Relaxed structures: Mn4N

In Mn4N, every Mn atom was replaced by Fe or Co. Each began in the structure of Mn4N, and the atoms and the lattice relaxed within its symmetry.

Mn4N (Pm-3m), spin-polarized, relaxed in PBE (GPAW) (doubtful):
{"group": "Pm-3m", "cell": {"a": 3.752}, "sites": [["Mn", "1a", 0, 0, 0], ["Mn", "3c", 0, 0.5, 0.5], ["N", "1b", 0.5, 0.5, 0.5]]}

Fe4N (Pm-3m), spin-polarized, relaxed in PBEsol (VASP):
{"group": "Pm-3m", "cell": {"a": 3.7}, "sites": [["Fe", "1a", 0, 0, 0], ["Fe", "3c", 0, 0.5, 0.5], ["N", "1b", 0.5, 0.5, 0.5]]}

Fe4N (Pm-3m), spin-polarized, relaxed in PBE (GPAW) (doubtful):
{"group": "Pm-3m", "cell": {"a": 3.805}, "sites": [["Fe", "1a", 0, 0, 0], ["Fe", "3c", 0, 0.5, 0.5], ["N", "1b", 0.5, 0.5, 0.5]]}

Co4N (Pm-3m), held on the lattice of Mn4N, spin-polarized, relaxed in PBEsol (VASP):
{"group": "Pm-3m", "cell": {"a": 3.689}, "sites": [["Co", "1a", 0, 0, 0], ["Co", "3c", 0, 0.5, 0.5], ["N", "1b", 0.5, 0.5, 0.5]]}

Co4N (Pm-3m), held on the lattice of Mn4N, spin-polarized, relaxed in PBE (GPAW):
{"group": "Pm-3m", "cell": {"a": 3.752}, "sites": [["Co", "1a", 0, 0, 0], ["Co", "3c", 0, 0.5, 0.5], ["N", "1b", 0.5, 0.5, 0.5]]}

Co4N (Pm-3m), held on the lattice of Mn4N, spin-polarized, relaxed in r2SCAN (VASP):
{"group": "Pm-3m", "cell": {"a": 3.991}, "sites": [["Co", "1a", 0, 0, 0], ["Co", "3c", 0, 0.5, 0.5], ["N", "1b", 0.5, 0.5, 0.5]]}
